Relaxed structures: CoCuSn

In CoCuSn at 8 GPa, every Co atom was replaced by Mn or Ni. Each began in the structure of CoCuSn, and the atoms and the lattice relaxed at 8 GPa within its symmetry.

CoCuSn (I4mm), at 8 GPa, spin-polarized, relaxed in PBEsol (GPAW):
{"group": "I4mm", "cell": {"a": 3.168, "c": 7.971}, "sites": [["Co", "2a", 0, 0, 0.0042], ["Cu", "2a", 0, 0, 0.6601], ["Sn", "2a", 0, 0, 0.3358]]}

CoCuSn (I4mm), at 8 GPa, spin-polarized, relaxed in LDA (our DFT code):
{"group": "I4mm", "cell": {"a": 3.139, "c": 7.869}, "sites": [["Co", "2a", 0, 0, 0.0044], ["Cu", "2a", 0, 0, 0.6599], ["Sn", "2a", 0, 0, 0.3358]]}

MnCuSn (I4mm), at 8 GPa, spin-polarized, relaxed in PBEsol (GPAW):
{"group": "I4mm", "cell": {"a": 3.131, "c": 8.849}, "sites": [["Cu", "2a", 0, 0, 0.6556], ["Mn", "2a", 0, 0, 0.0135], ["Sn", "2a", 0, 0, 0.331]]}

MnCuSn (I4mm), at 8 GPa, spin-polarized, relaxed in LDA (our DFT code):
{"group": "I4mm", "cell": {"a": 3.085, "c": 8.716}, "sites": [["Cu", "2a", 0, 0, 0.6554], ["Mn", "2a", 0, 0, 0.0134], ["Sn", "2a", 0, 0, 0.3312]]}

MnCuSn (I4mm), at 8 GPa, spin-polarized, relaxed in r2SCAN (our DFT code):
{"group": "I4mm", "cell": {"a": 3.132, "c": 9.381}, "sites": [["Cu", "2a", 0, 0, 0.655], ["Mn", "2a", 0, 0, 0.0159], ["Sn", "2a", 0, 0, 0.3291]]}

NiCuSn (I4mm), at 8 GPa, relaxed in PBEsol (GPAW):
{"group": "I4mm", "cell": {"a": 3.199, "c": 7.9}, "sites": [["Cu", "2a", 0, 0, 0.659], ["Ni", "2a", 0, 0, 0.0053], ["Sn", "2a", 0, 0, 0.3358]]}

NiCuSn (I4mm), at 8 GPa, relaxed in LDA (our DFT code):
{"group": "I4mm", "cell": {"a": 3.17, "c": 7.813}, "sites": [["Cu", "2a", 0, 0, 0.6587], ["Ni", "2a", 0, 0, 0.0057], ["Sn", "2a", 0, 0, 0.3356]]}

NiCuSn (I4mm), at 8 GPa, relaxed in r2SCAN (our DFT code):
{"group": "I4mm", "cell": {"a": 3.211, "c": 7.93}, "sites": [["Cu", "2a", 0, 0, 0.6589], ["Ni", "2a", 0, 0, 0.0052], ["Sn", "2a", 0, 0, 0.3358]]}
